Monoclinic Al2In4N4SbP from first principles

This crystal was built from AlB2N2As (Imm2; itself made from BN by substitution) by replacing As by P, then replacing B by In, then replacing 50% of the P by Sb in an ordered pattern.

How was it computed?
Our DFT code relaxed the cell in r2SCAN, with our DFT code's soft PAW datasets, plane waves to 500 eV, Gaussian smearing of 0.1 eV. A copy was also relaxed with the hybrid HSE06 (our DFT code) and PBEsol (our DFT code).

Computing times, on virtual CPUs of a shared Intel Xeon server
Method | k-points | One run
r2SCAN (our DFT code) | 6×6×5 | 3.6 min on 1 CPU
PBEsol (our DFT code) | 6×6×5 | 98 s on 1 CPU
rSCAN (VASP) | 6×6×5 | not given
HISS (our DFT code) | 6×6×5 | 2.5 min on 6 CPUs
HSE06 (our DFT code) | 6×6×5 | 3.3 min on 6 CPUs
One run is the wall time to compute the 12-atom cell from scratch, at fixed geometry with those k-points, plus any analysis of its bands, orbitals and charges, which differs between methods.

The formation energy's elemental references include orthorhombic P. HSE06 tends to make a metal's bands too wide and its moments too large, so a GGA is often nearer to measurement. The density of states is a broadened average over interpolated bands, and can be 20% or more from the value at the Fermi level itself.

Where are the atoms?
The crystal is monoclinic (Cm). Its primitive cell in extended XYZ format, in Å:
12
Lattice="1.8617 5.33 2.6715 -1.8617 5.33 -2.6715 -3.7176 0 5.3389" pbc="T T T"
In -1.873 3.231 2.402
In -3.708 8.728 5.162
In -3.708 1.932 5.162
In -1.873 7.429 2.402
N -0.002 3.615 1.256
N -1.858 8.988 3.94
N -1.858 1.672 3.94
N -0.002 7.045 1.256
Al -0.098 5.33 0.43
Al -3.617 5.33 0.426
Sb -1.853 5.33 4.127
P -1.858 5.33 -1.14

What is known of its stability?
At 0 K, PBEsol finds no imaginary vibration at the zone centre. Its r2SCAN energy of mixing from AlIn2N2P and AlIn2N2Sb in the Imm2 structure is +17 meV/atom.

What does the calculation predict?
Method | Formation energy (eV/atom) | Volume per atom (Å³) | Bulk modulus (GPa) | Density of states within 0.4 eV of E_F (states/eV per atom)
r2SCAN | −0.288 | 17.65 | 109 | 0.05
HSE06 | −0.173 | 17.51 | n/a | 0.03
PBEsol | −0.180 | 17.50 | 105 | 0.07

It has no band gap in r2SCAN. It has none in HSE06 either.